Relaxed structures: InGaS2

One point defect at a time was put into InGaS2: S vacancy (next to 3 Ga); Ga vacancy; Ga-on-In antisite. The perfect cell has 28 atoms. Its lattice was held, and the atoms relaxed.

A neutral S vacancy (next to 3 Ga) in InGaS2 (R3m), 28-atom cell, relaxed in PBE+D3(BJ) (VASP):
{"group": "R3", "cell": {"a": 9.852, "c": 23.698}, "sites": [["Ga", "3a", 0, 0, 0.5683], ["Ga", "9b", 0.0402, 0.2102, 0.2361], ["Ga", "9b", 0.1447, 0.718, 0.568], ["In", "3a", 0, 0, 0.6788], ["In", "9b", 0.0444, 0.2302, 0.3491], ["In", "9b", 0.1448, 0.7167, 0.6786], ["S", "3a", 0, 0, 0.4077], ["S", "9b", 0.0492, 0.2366, 0.067], ["S", "9b", 0.054, 0.2457, 0.8599], ["S", "9b", 0.1423, 0.7217, 0.194], ["S", "9b", 0.143, 0.7144, 0.3995]]}

A neutral Ga vacancy in InGaS2 (R3m), 28-atom cell, relaxed in PBE+D3(BJ) (VASP):
{"group": "R3", "cell": {"a": 9.852, "c": 23.698}, "sites": [["Ga", "9b", 0.043, 0.2339, 0.5247], ["Ga", "9b", 0.145, 0.7112, 0.8577], ["In", "3a", 0, 0, 0.9141], ["In", "9b", 0.0403, 0.2308, 0.6359], ["In", "9b", 0.1507, 0.7162, 0.9687], ["S", "3a", 0, 0, 0.4801], ["S", "3a", 0, 0, 0.6934], ["S", "9b", 0.0471, 0.2384, 0.1462], ["S", "9b", 0.0523, 0.24, 0.3587], ["S", "9b", 0.1544, 0.7124, 0.4978], ["S", "9b", 0.1705, 0.7083, 0.664]]}
